Trigonal CdNiTe2 from first principles

CdNiTe2 was modelled from MnNiTe2 (R-3m; itself made from MnS by substitution) by replacing Mn by Cd.

PBEsol: plane-wave DFT (VASP), gave the structure
PET-OMat-S: machine-learned potential, relaxed for itself

Computing times, on virtual CPUs of a shared server
Method | k-points | One run
PBEsol (VASP) | 12×12×12 | 4 min on 1 CPU
PET-OMat-S | n/a | under 1 s on 1 CPU
One run is the wall time to compute the 4-atom cell from scratch, at fixed geometry with those k-points, plus any analysis of its bands, orbitals and charges, which differs between methods.

The density of states is a broadened average over interpolated bands, and can be 20% or more from the value at the Fermi level itself. The properties listed below are for a state with no moment on Ni. The Fermi velocity is from interpolated bands, which at times puts it 10 to 20% too low.

Property | PBEsol | PET-OMat-S
Formation energy (eV/atom) | −0.163 | −0.160
Volume per atom (Å³) | 22.25 | 23.35
Bulk modulus (GPa) | n/a | 56
Density of states at E_F (states/eV per atom) | 0.54 | n/a
Mean Fermi velocity (10⁵ m/s) | 6.2 | n/a

It has no band gap in PBEsol, and the states at the Fermi level are mainly Ni d and Te p. Local-orbital vdW-DF in the program SIESTA disagrees on the volume per atom, giving 25.83 Å³.

At 0 K, PET-OMat-S finds no imaginary vibration in a supercell of 16 atoms.

data_CdNiTe2
_symmetry_space_group_name_H-M 'R-3m'
_symmetry_Int_Tables_number 166
_cell_length_a 3.845
_cell_length_b 3.845
_cell_length_c 20.85
_cell_angle_alpha 90
_cell_angle_beta 90
_cell_angle_gamma 120
loop_
_atom_site_label
_atom_site_fract_x
_atom_site_fract_y
_atom_site_fract_z
Cd1 0 0 0.5
Ni1 0 0 0
Te1 0 0 0.2682